Relaxed structures: Ni2AuSn4

In Ni2AuSn4, a fraction x of the Au atoms was replaced by Ag. Every composition used one cell of 14 atoms with 2 of these sites, and the atoms and the lattice relaxed.

Ni2AuSn4 (C2/m), relaxed in r2SCAN (VASP):
{"group": "C2/m", "cell": {"a": 7.347, "b": 4.239, "c": 9.206, "beta": 105.47}, "sites": [["Au", "2a", 0, 0, 0], ["Ni", "4i", 0.099, 0, 0.2986], ["Sn", "4i", 0.111, 0.5, 0.8318], ["Sn", "4i", 0.2007, 0, 0.6012]]}

Ni2AuSn4 (C2/m), relaxed in PBEsol (VASP):
{"group": "C2/m", "cell": {"a": 7.306, "b": 4.218, "c": 9.155, "beta": 105.44}, "sites": [["Au", "2a", 0, 0, 0], ["Ni", "4i", 0.0989, 0, 0.298], ["Sn", "4i", 0.1115, 0.5, 0.8339], ["Sn", "4i", 0.2007, 0, 0.6014]]}

Ni4AgAuSn8 (C2/m), relaxed in PBEsol (VASP):
{"group": "C2/m", "cell": {"a": 17.834, "b": 4.22, "c": 7.301, "beta": 97.84}, "sites": [["Ag", "2a", 0, 0, 0], ["Au", "2d", 0, 0.5, 0.5], ["Ni", "4i", 0.1488, 0, 0.0499], ["Ni", "4i", 0.1498, 0.5, 0.5499], ["Sn", "4i", 0.0838, 0, 0.6936], ["Sn", "4i", 0.0846, 0.5, 0.1959], ["Sn", "4i", 0.1989, 0, 0.3993], ["Sn", "4i", 0.1991, 0.5, 0.9004]]}

Ni2AgSn4 (C2/m), relaxed in r2SCAN (VASP):
{"group": "C2/m", "cell": {"a": 7.347, "b": 4.246, "c": 9.248, "beta": 105.38}, "sites": [["Ag", "2a", 0, 0, 0], ["Ni", "4i", 0.1001, 0, 0.3009], ["Sn", "4i", 0.1084, 0.5, 0.8249], ["Sn", "4i", 0.201, 0, 0.6024]]}

Ni2AgSn4 (C2/m), relaxed in PBEsol (VASP):
{"group": "C2/m", "cell": {"a": 7.296, "b": 4.22, "c": 9.18, "beta": 105.39}, "sites": [["Ag", "2a", 0, 0, 0], ["Ni", "4i", 0.0998, 0, 0.2996], ["Sn", "4i", 0.1097, 0.5, 0.8292], ["Sn", "4i", 0.2011, 0, 0.6026]]}
